Relaxed structures from a DFT study of Sr on Ge's site in GeSi (F-43m)

They can include metastable forms and reference structures, such as a clean host or a free molecule. Learned potentials proposed many of the starting structures, and made any amorphous part.

A periodic cell (Ge63Si64Sr, charge -1, atomic moments summing to 0.5 μB), relaxed in r2SCAN:
128
Lattice="-11.0936 0 11.0936 0 11.0936 11.0936 -11.0936 11.0936 0" pbc="T T T"
Ge -5.541 5.531 0.008
Ge -2.744 0.1 2.747
Ge -8.319 5.55 2.784
Ge -2.768 5.536 2.77
Ge -5.55 8.323 2.776
Ge -11.083 8.239 2.89
Si -4.159 4.157 4.163
Si -6.936 6.94 4.171
Si -9.691 9.72 4.173
Si -12.446 12.514 4.162
Ge -11.098 16.626 5.544
Ge -5.549 5.544 5.551
Ge -13.871 8.308 5.572
Ge -8.337 8.311 5.564
Ge -2.773 8.322 5.556
Ge -11.106 11.086 5.558
Ge -5.56 11.084 5.563
Ge -13.865 13.864 5.553
Ge -8.327 13.864 5.552
Si -6.937 4.158 6.94
Si -9.717 6.907 6.946
Si -4.169 6.94 6.94
Si -6.944 9.691 6.947
Si -15.261 12.463 6.92
Si -9.712 12.473 6.94
Si -12.485 15.25 6.943
Si -12.486 9.693 6.952
Ge -8.219 0.078 8.222
Ge -8.335 5.529 8.338
Ge -2.78 5.55 8.322
Ge -11.097 8.308 8.33
Ge -5.561 8.311 8.34
Ge -13.876 11.092 8.323
Ge -8.327 11.087 8.331
Ge -16.629 13.864 8.314
Ge -11.103 13.859 8.329
Ge -5.549 13.865 8.331
Ge -8.33 16.637 8.334
Si -9.717 4.129 9.721
Si -12.484 6.919 9.716
Si -6.943 6.906 9.72
Si -15.256 9.7 9.713
Si -9.711 9.694 9.715
Si -4.17 9.72 9.695
Si -18.016 12.507 9.73
Si -12.491 12.473 9.716
Si -6.936 12.473 9.716
Si -9.714 15.243 9.717
Si -15.26 15.25 9.711
Si -12.484 18.018 9.724
Ge -11.1 5.532 11.104
Ge -2.887 8.239 11.087
Ge -19.377 8.31 11.113
Ge -13.871 8.312 11.1
Ge -8.326 8.308 11.1
Ge -16.645 11.088 11.098
Ge -11.099 11.088 11.101
Ge -5.554 11.086 11.11
Ge -19.473 13.814 11.133
Ge -13.88 13.861 11.102
Ge -8.326 13.859 11.106
Ge -16.694 16.575 11.107
Ge -11.107 16.622 11.111
Sr -11.432 21.191 11.435
Si -20.898 12.383 12.412
Si -4.158 12.515 12.449
Si -12.481 4.131 12.485
Si -15.258 6.925 12.489
Si -9.711 6.919 12.488
Si -18.038 9.736 12.515
Si -12.485 9.698 12.489
Si -6.949 9.694 12.49
Si -15.265 12.473 12.494
Si -9.713 12.473 12.493
Si -18.07 15.198 12.48
Si -12.498 15.237 12.502
Si -6.939 15.25 12.489
Si -15.325 17.953 12.492
Si -9.72 18.019 12.487
Si -13.361 19.977 13.365
Ge -22.135 13.855 13.845
Ge -11.097 8.311 13.874
Ge -5.569 8.308 13.873
Ge -13.872 11.088 13.877
Ge -8.321 11.092 13.879
Ge -19.441 11.153 13.867
Ge -16.661 13.851 13.885
Ge -11.099 13.86 13.883
Ge -5.549 13.864 13.869
Ge -19.415 16.625 13.874
Ge -13.886 16.621 13.89
Si -15.176 20.774 15.179
Si -12.487 6.925 15.261
Si -15.262 9.704 15.267
Si -9.71 9.7 15.26
Si -18.031 12.458 15.278
Si -12.489 12.473 15.27
Si -6.916 12.463 15.265
Si -20.808 15.248 15.255
Si -15.266 15.228 15.27
Si -9.709 15.25 15.263
Si -18.042 18.018 15.264
Si -12.489 17.954 15.329
Ge -11.095 11.087 16.649
Ge -8.311 13.864 16.631
Ge -16.591 22.144 16.595
Ge -13.881 13.851 16.666
Ge -16.649 16.634 16.652
Ge -11.103 16.575 16.698
Ge -19.42 19.411 16.655
Si -12.512 9.735 18.043
Si -15.275 12.459 18.035
Si -9.726 12.507 18.019
Si -18.037 15.243 18.04
Si -20.81 18.003 18.021
Si -15.26 18.019 18.045
Si -17.982 20.801 17.986
Si -12.477 15.199 18.075
Ge -11.11 8.309 19.381
Ge -13.864 11.153 19.445
Ge -13.87 16.626 19.418
Ge -16.651 19.412 19.423
Ge -11.13 13.814 19.476
Si -20.497 20.639 20.501
Si -15.251 15.249 20.81
Si -18.017 18.003 20.813
Si -12.408 12.384 20.902
Ge -13.842 13.856 22.138

A periodic cell (Ge26Si27Sr, charge -2), relaxed in r2SCAN:
54
Lattice="-8.3202 0 8.3202 0 8.3202 8.3202 -8.3202 8.3202 0" pbc="T T T"
Ge -5.474 5.522 0.08
Ge -2.722 0.12 2.758
Ge -5.517 2.788 2.809
Ge -8.26 5.519 2.857
Si -6.905 7.019 4.146
Si -9.659 9.796 4.138
Si -4.153 4.234 4.17
Ge -2.79 2.791 5.534
Ge -0.057 5.512 5.488
Ge -11.1 5.594 5.542
Ge -8.327 8.362 5.547
Ge -5.555 0.109 5.594
Ge -8.373 2.772 5.627
Ge -5.554 5.606 5.565
Si -6.922 4.186 6.947
Si -9.703 6.965 6.941
Si -4.132 7.016 6.916
Si -6.907 9.735 6.931
Si -9.715 12.477 6.923
Si -12.504 9.793 6.984
Ge -11.024 2.78 8.262
Ge -2.833 5.512 8.256
Ge -8.308 5.579 8.337
Ge -11.098 8.361 8.319
Ge -8.311 11.105 8.334
Sr -8.317 15.43 8.331
Ge -5.521 8.359 8.351
Ge -13.922 11.096 8.405
Si -15.45 9.611 9.516
Si -9.7 4.186 9.721
Si -12.498 7.02 9.746
Si -6.909 6.96 9.733
Si -9.711 9.734 9.739
Si -4.115 9.787 9.688
Si -12.494 12.508 9.726
Si -6.911 12.486 9.741
Si -10.47 14.532 10.468
Ge -13.924 8.472 11.044
Ge -16.562 11.098 11.042
Ge -11.076 5.606 11.093
Ge -8.291 8.357 11.123
Ge -11.097 11.123 11.125
Ge -13.824 13.915 11.137
Si -9.723 7.015 12.514
Si -12.472 9.709 12.492
Si -6.951 9.781 12.533
Si -15.238 12.506 12.462
Si -9.696 12.495 12.533
Si -12.455 15.375 12.492
Ge -11.025 8.466 13.939
Ge -13.843 11.123 13.863
Si -14.492 14.532 14.506
Si -12.447 12.508 15.262
Si -9.501 9.616 15.467

A periodic cell (Ge63Si64Sr, charge -2), relaxed in r2SCAN:
128
Lattice="-11.0936 0 11.0936 0 11.0936 11.0936 -11.0936 11.0936 0" pbc="T T T"
Ge -8.258 8.29 0.078
Ge -2.75 0.097 2.755
Ge -5.543 2.783 2.772
Ge -8.301 5.542 2.794
Ge -11.026 8.288 2.841
Si -12.445 12.536 4.145
Si -4.156 4.18 4.156
Si -6.931 6.961 4.165
Si -9.671 9.766 4.153
Ge -5.542 0.006 5.549
Ge -2.771 2.782 5.543
Ge -5.547 5.561 5.547
Ge -13.872 8.35 5.534
Ge -8.328 8.34 5.55
Ge -11.099 11.111 5.541
Ge -8.321 2.781 5.553
Si -6.937 4.179 6.939
Si -9.714 6.944 6.932
Si -4.164 6.961 6.93
Si -12.486 9.726 6.933
Si -6.933 9.724 6.931
Si -15.263 12.497 6.923
Si -9.706 12.501 6.925
Si -12.48 15.267 6.918
Ge -8.337 0.093 8.343
Ge -5.55 2.782 8.324
Ge -2.794 5.542 8.3
Ge -13.873 5.569 8.316
Ge -8.327 5.563 8.329
Ge -11.095 8.338 8.318
Ge -5.551 8.339 8.326
Ge -0.074 8.287 8.256
Ge -16.655 8.351 8.314
Ge -13.87 11.117 8.318
Ge -8.318 11.115 8.319
Ge -11.097 13.881 8.317
Si -9.708 4.161 9.711
Si -6.928 6.943 9.716
Si -12.481 6.951 9.708
Si -15.255 9.725 9.701
Si -9.702 9.723 9.705
Si -4.156 9.765 9.668
Si -18.041 12.535 9.741
Si -12.481 12.498 9.706
Si -6.924 12.5 9.707
Si -15.268 15.267 9.71
Si -9.701 15.262 9.702
Si -12.5 18.002 9.685
Ge -2.837 8.286 11.015
Ge -11.093 5.558 11.095
Ge -13.87 8.337 11.094
Ge -8.314 8.336 11.097
Ge -16.646 11.11 11.089
Ge -11.093 11.105 11.095
Ge -5.54 11.109 11.1
Ge -19.466 13.854 11.148
Ge -13.87 13.88 11.093
Ge -8.316 13.88 11.098
Ge -16.657 16.628 11.115
Ge -11.094 16.642 11.094
Sr -11.095 21.03 11.096
Si -20.937 12.383 12.345
Si -4.145 12.532 12.45
Si -12.477 4.161 12.478
Si -15.258 6.943 12.474
Si -9.706 6.95 12.482
Si -12.483 9.724 12.486
Si -6.929 9.723 12.49
Si -18.033 9.767 12.52
Si -15.263 12.501 12.483
Si -9.704 12.496 12.484
Si -18.057 15.255 12.481
Si -12.486 15.262 12.488
Si -6.919 15.268 12.479
Si -15.261 18.04 12.479
Si -9.69 18.006 12.502
Si -13.234 20.06 13.226
Ge -19.441 11.208 13.841
Ge -22.132 13.857 13.816
Ge -13.859 5.563 13.86
Ge -8.311 5.573 13.877
Ge -16.637 8.339 13.862
Ge -11.091 8.337 13.873
Ge -5.527 8.35 13.877
Ge -13.869 11.116 13.871
Ge -8.314 11.114 13.874
Ge -16.647 13.889 13.875
Ge -11.09 13.879 13.872
Ge -13.863 16.659 13.867
Si -20.8 15.257 15.224
Si -15.221 20.868 15.227
Si -12.472 6.943 15.259
Si -15.255 9.725 15.256
Si -9.698 9.723 15.259
Si -18.021 12.495 15.261
Si -12.48 12.5 15.265
Si -6.921 12.495 15.266
Si -15.251 15.275 15.254
Si -9.707 15.265 15.27
Si -12.474 18.034 15.272
Si -18.024 18.069 15.257
Ge -13.861 8.339 16.638
Ge -16.64 11.116 16.641
Ge -11.087 11.109 16.649
Ge -19.408 13.889 16.635
Ge -22.168 16.627 16.623
Ge -16.64 16.668 16.642
Ge -8.31 8.351 16.66
Ge -13.871 13.888 16.65
Ge -11.11 16.626 16.663
Si -12.519 9.766 18.034
Si -15.259 12.494 18.023
Si -9.738 12.531 18.045
Si -18.029 15.276 18.031
Si -20.803 18.039 18.016
Si -15.254 18.067 18.028
Si -12.477 15.253 18.061
Si -18.051 20.87 18.055
Ge -13.839 11.207 19.443
Ge -16.633 13.888 19.41
Ge -19.417 16.659 19.418
Ge -11.144 13.854 19.467
Si -20.054 20.06 20.055
Si -15.223 15.254 20.804
Si -18.018 18.041 20.804
Si -12.344 12.386 20.938
Ge -13.816 13.854 22.137
Ge -16.622 16.631 22.168

A periodic cell (Ge26Si27Sr), relaxed in r2SCAN:
54
Lattice="-8.3202 0 8.3202 0 8.3202 8.3202 -8.3202 8.3202 0" pbc="T T T"
Ge -5.311 5.321 0.066
Ge -2.68 2.679 0.273
Ge -8.267 5.595 2.704
Ge -2.748 5.57 2.843
Ge -5.534 2.759 2.895
Ge -11.043 8.278 2.884
Si -6.906 6.958 4.134
Si -4.131 4.182 4.233
Si -9.672 9.737 4.205
Ge -2.95 8.371 5.432
Ge -8.319 2.889 5.541
Ge -10.997 5.558 5.539
Ge -5.561 11.067 5.524
Ge -5.542 5.584 5.567
Ge -13.837 8.32 5.641
Ge -8.282 8.322 5.555
Ge -11.057 11.11 5.606
Ge -8.29 13.843 5.57
Si -6.892 4.186 6.977
Si -9.661 6.952 6.956
Si -4.149 6.956 6.97
Si -12.452 9.743 7.005
Si -6.921 9.714 6.958
Si -9.686 12.508 7.004
Ge -11.06 8.315 8.345
Ge -8.294 5.56 8.357
Ge -5.521 8.352 8.362
Ge -13.884 11.077 8.395
Ge -8.289 11.097 8.357
Ge -11.049 13.922 8.397
Si -15.451 9.637 9.51
Si -12.449 6.93 9.722
Si -6.905 6.953 9.738
Si -9.703 9.731 9.736
Si -6.871 12.444 9.749
Si -12.481 12.506 9.692
Si -9.641 4.201 9.81
Si -9.666 15.344 9.751
Si -4.161 9.652 9.864
Ge -13.985 8.343 10.931
Ge -8.303 8.343 11.112
Ge -16.574 11.046 11.099
Ge -11.099 11.127 11.099
Ge -13.834 13.889 11.122
Si -12.615 9.707 12.322
Si -9.637 12.538 12.399
Si -9.681 6.987 12.527
Si -15.238 12.488 12.469
Si -6.952 9.682 12.576
Si -12.466 15.244 12.561
Si -10.516 10.53 14.613
Si -12.177 12.197 15.118
Si -14.844 14.864 15.186
Sr -8.731 8.368 15.627

A periodic cell (Ge63Si64Sr), relaxed in r2SCAN:
128
Lattice="-11.0936 0 11.0936 0 11.0936 11.0936 -11.0936 11.0936 0" pbc="T T T"
Ge -8.207 8.187 0.123
Ge -2.742 2.721 0.201
Ge -5.563 2.749 2.815
Ge -2.776 5.543 2.804
Ge -5.536 8.278 2.777
Ge -11.039 13.816 2.779
Si -9.715 9.699 4.138
Si -4.163 4.145 4.181
Si -6.937 6.915 4.172
Si -12.479 12.469 4.156
Ge -8.335 8.312 5.537
Ge -11.097 11.077 5.541
Ge -5.612 11.067 5.471
Ge -8.325 13.845 5.543
Ge -11.106 16.61 5.541
Ge -8.333 2.762 5.592
Ge -5.551 5.532 5.563
Ge -2.786 8.311 5.579
Ge -16.635 11.083 5.551
Ge -13.866 13.843 5.554
Si -9.714 6.926 6.923
Si -12.48 9.697 6.935
Si -6.945 9.696 6.917
Si -15.257 12.468 6.946
Si -9.714 12.463 6.932
Si -12.489 15.239 6.942
Si -6.936 4.154 6.962
Si -4.173 6.922 6.96
Ge -2.919 11.095 8.247
Ge -11.121 2.897 8.265
Ge -13.848 5.549 8.306
Ge -8.334 5.545 8.328
Ge -11.097 8.306 8.321
Ge -5.564 8.32 8.325
Ge -19.385 11.098 8.342
Ge -13.87 11.074 8.327
Ge -8.328 11.073 8.316
Ge -11.098 13.848 8.323
Ge -5.583 13.831 8.305
Ge -16.643 13.85 8.339
Ge -13.871 16.625 8.335
Ge -8.332 16.622 8.329
Ge -11.115 19.351 8.31
Si -9.693 4.156 9.741
Si -12.482 6.929 9.712
Si -6.946 6.933 9.712
Si -15.253 9.691 9.717
Si -9.711 9.692 9.708
Si -4.172 9.682 9.734
Si -12.487 12.468 9.711
Si -6.953 12.461 9.711
Si -15.261 15.246 9.722
Si -9.713 15.23 9.716
Si -12.509 18.013 9.748
Si -18.03 12.497 9.76
Ge -11.103 5.539 11.105
Ge -5.557 5.545 11.097
Ge -13.873 8.299 11.106
Ge -8.329 8.312 11.108
Ge -16.639 11.075 11.103
Ge -11.097 11.08 11.095
Ge -5.554 11.088 11.106
Ge -8.322 13.849 11.107
Ge -13.872 13.853 11.101
Ge -11.095 16.62 11.1
Ge -19.445 13.839 11.171
Ge -13.856 19.424 11.159
Si -20.937 12.384 12.37
Si -12.416 20.875 12.411
Si -15.259 6.888 12.469
Si -9.716 6.926 12.494
Si -18.009 9.717 12.525
Si -12.488 9.699 12.483
Si -6.939 9.7 12.491
Si -15.263 12.475 12.49
Si -9.717 12.469 12.489
Si -12.491 15.245 12.488
Si -6.905 15.227 12.474
Si -18.036 15.262 12.471
Si -15.273 18.016 12.474
Si -9.727 17.978 12.529
Si -12.436 4.168 12.558
Si -4.18 12.418 12.566
Ge -19.489 11.117 13.81
Ge -11.13 19.447 13.829
Ge -11.109 8.31 13.877
Ge -13.876 11.078 13.871
Ge -8.328 11.085 13.878
Ge -16.668 13.861 13.861
Ge -11.101 13.856 13.873
Ge -19.424 16.627 13.877
Ge -13.881 16.64 13.864
Ge -8.294 16.596 13.875
Ge -16.644 19.404 13.875
Ge -13.837 22.118 13.889
Si -18.082 12.456 15.201
Si -15.273 15.249 15.243
Si -12.483 18.048 15.214
Si -12.489 6.935 15.279
Si -15.259 9.684 15.251
Si -9.719 9.699 15.258
Si -12.502 12.481 15.254
Si -6.958 12.465 15.288
Si -20.805 15.235 15.26
Si -9.699 15.233 15.256
Si -18.037 18.019 15.256
Si -15.251 20.772 15.273
Ge -8.335 8.313 16.645
Ge -11.109 11.092 16.637
Ge -13.889 13.868 16.637
Ge -16.65 16.634 16.648
Ge -11.08 16.679 16.568
Ge -13.864 19.392 16.651
Si -15.353 12.465 17.935
Si -12.478 15.325 17.936
Si -12.486 9.722 18.04
Si -18.043 15.244 18.025
Si -20.804 17.987 18.002
Si -15.261 18.02 18.039
Si -18.021 20.782 18.02
Si -9.747 12.463 18.06
Ge -16.648 19.4 19.43
Si -13.33 13.303 20.125
Si -20.408 20.368 20.587
Si -15.123 15.095 20.74
Si -17.968 17.94 20.804
Sr -11.372 11.295 21.126
Ge -16.57 16.539 22.148

A periodic cell (Ge63Si64Sr, charge -1, atomic moments summing to 0.5 μB), relaxed in r2SCAN:
128
Lattice="-11.0936 0 11.0936 0 11.0936 11.0936 -11.0936 11.0936 0" pbc="T T T"
Ge -8.239 8.273 0.043
Ge -2.773 0.134 2.775
Ge -5.55 2.78 2.777
Ge -8.312 5.553 2.782
Ge -11.052 8.272 2.857
Si -4.158 4.173 4.158
Si -6.933 6.954 4.162
Si -9.678 9.757 4.154
Si -12.439 12.54 4.162
Ge -8.315 2.78 5.543
Ge -5.547 5.555 5.547
Ge -13.862 8.325 5.538
Ge -8.33 8.33 5.546
Ge -11.099 11.101 5.544
Ge -11.093 16.601 5.513
Ge -2.778 2.78 5.55
Si -6.936 4.174 6.936
Si -9.711 6.935 6.933
Si -4.162 6.952 6.932
Si -12.484 9.714 6.932
Si -6.933 9.714 6.931
Si -15.265 12.479 6.922
Si -9.705 12.489 6.928
Si -12.483 15.258 6.931
Ge -0.042 8.271 8.236
Ge -8.311 0.134 8.312
Ge -5.542 2.78 8.316
Ge -13.871 5.556 8.317
Ge -8.328 5.551 8.328
Ge -2.782 5.553 8.312
Ge -16.651 8.326 8.325
Ge -11.095 8.326 8.318
Ge -5.547 8.33 8.327
Ge -13.87 11.103 8.317
Ge -8.319 11.101 8.318
Ge -11.096 13.868 8.318
Ge -8.32 16.642 8.321
Si -9.71 4.153 9.71
Si -12.479 6.94 9.707
Si -6.933 6.935 9.71
Si -15.254 9.714 9.703
Si -9.703 9.713 9.704
Si -4.155 9.755 9.678
Si -18.024 12.539 9.749
Si -12.481 12.486 9.707
Si -6.93 12.489 9.705
Si -15.256 15.258 9.705
Si -9.704 15.252 9.702
Si -12.481 18.017 9.707
Ge -11.094 5.548 11.094
Ge -13.868 8.326 11.093
Ge -8.318 8.325 11.095
Ge -2.858 8.269 11.053
Ge -16.642 11.101 11.089
Ge -11.094 11.094 11.094
Ge -5.545 11.101 11.098
Ge -19.473 13.844 11.146
Ge -13.869 13.868 11.091
Ge -8.32 13.868 11.096
Ge -16.675 16.599 11.096
Ge -11.095 16.628 11.095
Ge -5.514 16.604 11.093
Sr -11.111 21.044 11.104
Si -20.941 12.372 12.342
Si -4.163 12.538 12.439
Si -12.478 4.153 12.478
Si -15.254 6.936 12.477
Si -9.707 6.94 12.48
Si -12.483 9.714 12.484
Si -6.932 9.713 12.484
Si -18.034 9.757 12.51
Si -15.259 12.49 12.482
Si -9.706 12.484 12.481
Si -18.061 15.235 12.483
Si -12.487 15.252 12.486
Si -6.932 15.258 12.482
Si -15.293 17.986 12.471
Si -9.708 18.017 12.48
Si -13.178 20.175 13.178
Ge -19.448 11.193 13.833
Ge -22.135 13.847 13.81
Ge -13.86 5.551 13.86
Ge -8.316 5.558 13.872
Ge -16.641 8.33 13.86
Ge -11.092 8.326 13.869
Ge -5.536 8.325 13.863
Ge -13.869 11.102 13.869
Ge -8.316 11.102 13.871
Ge -16.647 13.871 13.873
Ge -11.091 13.869 13.868
Ge -13.868 16.641 13.869
Si -20.797 15.237 15.221
Si -15.213 20.825 15.214
Si -12.477 6.936 15.254
Si -15.256 9.715 15.255
Si -9.703 9.714 15.256
Si -18.024 12.478 15.257
Si -12.482 12.49 15.259
Si -6.922 12.479 15.265
Si -15.254 15.257 15.257
Si -9.705 15.259 15.256
Si -12.472 17.991 15.29
Si -18.026 18.051 15.255
Ge -13.861 8.33 16.64
Ge -16.641 11.104 16.641
Ge -11.09 11.1 16.642
Ge -19.408 13.872 16.634
Ge -16.641 16.653 16.641
Ge -16.635 22.159 16.638
Ge -8.325 8.325 16.652
Ge -13.872 13.869 16.65
Ge -11.096 16.603 16.672
Si -12.511 9.757 18.032
Si -15.257 12.475 18.026
Si -9.748 12.538 18.023
Si -18.026 15.258 18.027
Si -20.811 17.988 17.989
Si -15.255 18.049 18.027
Si -12.482 15.237 18.059
Si -18.057 20.828 18.058
Ge -16.633 13.87 19.41
Ge -13.832 11.191 19.451
Ge -11.144 13.847 19.47
Si -20.13 20.203 20.128
Si -15.223 15.237 20.799
Si -17.99 17.99 20.811
Si -12.343 12.379 20.939
Ge -13.812 13.848 22.137

A periodic cell (Ge26Si27Sr, charge -1, atomic moments summing to 0.4 μB), relaxed in r2SCAN:
54
Lattice="-8.3202 0 8.3202 0 8.3202 8.3202 -8.3202 8.3202 0" pbc="T T T"
Sr -8.261 8.438 1.145
Ge -0.053 2.874 2.834
Si -4.181 4.172 4.094
Si -6.936 6.94 4.147
Si -9.736 9.719 4.151
Ge -2.818 2.784 5.51
Ge -5.556 5.529 5.523
Ge -8.343 8.318 5.531
Si -12.527 9.662 6.833
Si -6.993 4.14 6.852
Si -9.744 6.917 6.894
Si -4.158 6.958 6.884
Si -6.938 9.721 6.903
Si -9.704 12.5 6.869
Ge -5.645 2.681 8.168
Ge -2.873 5.444 8.21
Ge -8.34 5.529 8.278
Ge -11.129 8.322 8.27
Ge -5.566 8.301 8.286
Ge -8.351 11.093 8.277
Si -4.179 9.743 9.623
Si -12.612 12.347 9.646
Si -6.92 12.491 9.618
Si -9.753 4.157 9.658
Si -12.506 6.915 9.652
Si -6.959 6.925 9.676
Si -9.72 9.695 9.664
Si -10.299 14.673 10.164
Si -14.499 10.502 10.435
Ge -5.576 5.51 11.044
Ge -11.115 11.066 11.044
Ge -5.577 11.088 11.042
Ge -11.095 5.57 11.058
Ge -13.784 8.292 11.13
Ge -8.346 8.305 11.066
Ge -2.87 8.366 11.105
Ge -8.275 13.799 11.095
Si -6.959 9.708 12.447
Si -9.723 12.451 12.447
Si -9.72 6.939 12.491
Si -12.439 9.694 12.509
Si -15.28 12.536 12.516
Si -12.551 15.246 12.455
Ge -5.647 8.254 13.847
Ge -8.398 11.03 13.839
Ge -13.867 11.098 13.838
Ge -11.125 13.85 13.811
Ge -11.029 8.37 13.91
Ge -16.609 13.945 13.92
Si -12.481 12.481 15.241
Si -9.545 9.591 15.353
Si -15.397 15.421 15.375
Ge -11.062 11.051 16.526
Ge -13.909 13.904 16.523

A periodic cell (Ge26Si27Sr, charge -1, atomic moments summing to 0.5 μB), relaxed in r2SCAN:
54
Lattice="-8.3202 0 8.3202 0 8.3202 8.3202 -8.3202 8.3202 0" pbc="T T T"
Sr -9.107 8.166 0.97
Si -4.158 4.232 4.091
Si -6.949 7.002 4.096
Si -9.707 9.743 4.107
Ge -2.76 2.85 5.483
Ge -5.556 5.604 5.493
Ge -8.347 8.344 5.517
Ge -5.698 0.108 5.671
Si -6.918 4.204 6.885
Si -9.737 6.961 6.91
Si -4.16 7.015 6.872
Si -6.958 9.75 6.903
Si -12.467 9.81 6.891
Si -9.674 12.562 6.864
Ge -2.726 5.651 8.207
Ge -5.42 2.941 8.307
Ge -8.322 5.568 8.279
Ge -5.571 8.346 8.291
Ge -11.121 8.368 8.276
Ge -8.349 11.142 8.286
Si -15.1 9.8 9.543
Si -9.713 4.157 9.646
Si -6.942 12.556 9.634
Si -12.509 6.971 9.659
Si -6.957 6.967 9.691
Si -9.723 9.735 9.674
Si -4.163 9.742 9.657
Si -12.384 12.64 9.764
Si -10.658 14.37 10.568
Ge -8.272 2.773 11
Ge -11.081 5.59 11.016
Ge -13.87 8.395 11.035
Ge -5.551 11.161 11.027
Ge -5.606 5.581 11.119
Ge -8.328 8.368 11.072
Ge -11.108 11.081 11.082
Ge -8.319 13.87 11.077
Ge -3.018 8.347 11.283
Si -9.726 6.973 12.445
Si -6.935 9.791 12.434
Si -12.514 9.731 12.46
Si -15.315 12.52 12.473
Si -9.75 12.515 12.464
Si -12.688 15.292 12.66
Ge -11.085 8.406 13.814
Ge -13.891 11.137 13.837
Ge -8.337 11.149 13.811
Ge -8.285 5.677 13.878
Ge -11.153 13.876 13.882
Si -9.549 9.643 15.164
Si -12.517 12.499 15.279
Si -15.492 15.549 15.431
Ge -11.035 11.049 16.533
Ge -13.949 13.986 16.547

A periodic cell (Ge26Si27Sr), relaxed in HSE06:
54
Lattice="-8.3202 0 8.3202 0 8.3202 8.3202 -8.3202 8.3202 0" pbc="T T T"
Ge -2.732 0.32 2.706
Ge -5.57 2.904 2.738
Ge -8.366 5.498 2.941
Si -4.16 4.264 4.141
Si -6.934 7.021 4.139
Si -9.645 9.86 4.194
Ge -5.304 0.073 5.291
Ge -5.56 5.608 5.541
Ge -8.339 8.357 5.542
Ge -8.278 2.657 5.634
Ge -2.757 2.907 5.552
Ge -11.048 5.489 5.579
Si -6.919 4.174 6.907
Si -9.702 6.952 6.926
Si -4.154 7.018 6.914
Si -12.427 9.748 6.885
Si -6.941 9.753 6.922
Si -9.677 12.588 6.975
Ge -5.657 2.643 8.264
Ge -11.016 2.791 8.257
Ge -8.314 5.55 8.299
Ge -13.833 5.599 8.284
Ge -11.087 8.343 8.299
Ge -5.561 8.355 8.316
Ge -8.334 11.121 8.318
Ge -2.964 5.484 8.351
Sr -8.553 15.424 8.502
Si -15.498 9.576 9.493
Si -4.217 9.858 9.621
Si -9.723 4.215 9.706
Si -12.509 7.022 9.708
Si -6.939 6.951 9.685
Si -9.717 9.735 9.705
Si -12.612 12.319 9.666
Si -6.994 12.588 9.664
Si -10.508 14.734 10.492
Ge -8.275 2.79 10.998
Ge -5.588 5.489 11.028
Ge -13.954 8.455 11.01
Ge -11.092 5.636 11.077
Ge -8.309 8.342 11.072
Ge -11.117 11.081 11.11
Si -12.244 15.074 12.228
Si -6.899 9.748 12.415
Si -9.72 7.022 12.493
Si -12.491 9.675 12.479
Si -15.268 12.468 12.456
Si -9.676 12.335 12.594
Ge -8.292 5.596 13.811
Ge -13.862 11.104 13.845
Ge -11.023 8.455 13.939
Si -14.876 15.243 14.862
Si -12.482 12.471 15.257
Si -9.508 9.592 15.472

A periodic cell (Ge26Si27Sr, charge -1, net moment 1 μB), relaxed in HSE06:
54
Lattice="-8.3202 0 8.3202 0 8.3202 8.3202 -8.3202 8.3202 0" pbc="T T T"
Ge -2.672 0.213 2.661
Ge -5.545 2.862 2.739
Ge -8.332 5.46 2.909
Si -4.154 4.252 4.133
Si -6.936 7.008 4.123
Si -9.649 9.828 4.148
Ge -5.326 0.037 5.314
Ge -2.757 2.865 5.524
Ge -5.554 5.605 5.533
Ge -8.337 8.355 5.528
Ge -8.293 2.679 5.624
Ge -11.074 5.525 5.56
Si -6.92 4.183 6.908
Si -9.708 6.958 6.92
Si -4.142 7.005 6.913
Si -6.929 9.743 6.913
Si -12.459 9.751 6.876
Si -9.673 12.552 6.931
Ge -11.034 2.8 8.25
Ge -5.639 2.673 8.281
Ge -2.921 5.451 8.305
Ge -13.849 5.606 8.273
Ge -8.313 5.563 8.3
Ge -11.097 8.355 8.289
Ge -5.545 8.351 8.318
Ge -8.325 11.113 8.309
Sr -8.635 15.515 8.608
Si -15.486 9.613 9.496
Si -4.167 9.82 9.637
Si -9.721 4.213 9.701
Si -12.515 7.022 9.698
Si -6.932 6.955 9.694
Si -9.714 9.732 9.701
Si -12.597 12.359 9.675
Si -6.955 12.554 9.662
Si -10.554 14.545 10.527
Ge -8.267 2.802 11.012
Ge -13.953 8.46 11.008
Ge -5.564 5.525 11.06
Ge -11.091 5.641 11.071
Ge -8.301 8.354 11.081
Ge -11.115 11.084 11.105
Si -12.26 15.165 12.25
Si -6.891 9.748 12.448
Si -15.275 12.497 12.45
Si -9.717 7.023 12.493
Si -12.496 9.687 12.48
Si -9.689 12.362 12.588
Ge -8.289 5.605 13.822
Ge -13.865 11.126 13.844
Ge -11.025 8.459 13.934
Si -14.974 15.297 14.95
Si -12.476 12.496 15.259
Si -9.516 9.62 15.464
